Crystal record: CuFe2Se4 (Fd-3m)

CuFe2Se4 was built from CuCr2Se4 (Fd-3m) by replacing Cr by Fe.

The geometry is from LDA (our DFT code, 420 eV cutoff) under symmetry constraints. Single-point runs followed with the hybrid HSE03 (our DFT code). Values from the machine-learned potential SevenNet-l3i5 follow a separate relaxation.

Computing times, on virtual CPUs of a shared Intel Xeon (Granite Rapids) server
Method | k-points | One run
LDA (our DFT code) | 6×6×6 | 1.7 min on 2 CPUs
r2SCAN (VASP) | 6×6×6 | not given
HSE03 (our DFT code) | 3×3×3 | 4.7 min on 6 CPUs
SevenNet-l3i5 | n/a | under 1 s on 1 CPU
One run is the wall time to compute the 14-atom cell from scratch, at fixed geometry with those k-points, plus any analysis of its bands, orbitals and charges, which differs between methods.

Bulk CuFe2Se4 was computed with parallel spins. At its relaxed geometry under LDA, the lower of two antiparallel starts ends within 15 meV per magnetic atom, so the true order is left open.

The crystal is cubic (Fd-3m). Its primitive cell in POSCAR format:
CuFe2Se4
1.0
0 4.8799 4.8799
4.8799 0 4.8799
4.8799 4.8799 0
Fe Cu Se
4 2 8
Direct
0.625 0.625 0.625
0.125 0.625 0.625
0.625 0.125 0.625
0.625 0.625 0.125
0 0 0
0.25 0.25 0.25
0.3857 0.3857 0.3857
0.4071 0.8643 0.8643
0.8643 0.4071 0.8643
0.8643 0.8643 0.4071
0.3857 0.8429 0.3857
0.3857 0.3857 0.8429
0.8429 0.3857 0.3857
0.8643 0.8643 0.8643

Property | Method and value
Formation energy (eV/atom) | LDA gives −0.316, SevenNet-l3i5 gives −0.286
Spin moment per atom (μB) | LDA gives 0.15, HSE03 gives 0.27
Volume per atom (Å³) | LDA gives 16.60, SevenNet-l3i5 gives 18.42
Bulk modulus (GPa) | SevenNet-l3i5 gives 85

It has no band gap in LDA, and the states at the Fermi level are mainly Fe d and Se p.

At 0 K, SevenNet-l3i5 finds it unstable, with imaginary vibration at the zone centre (down to 89i cm⁻¹).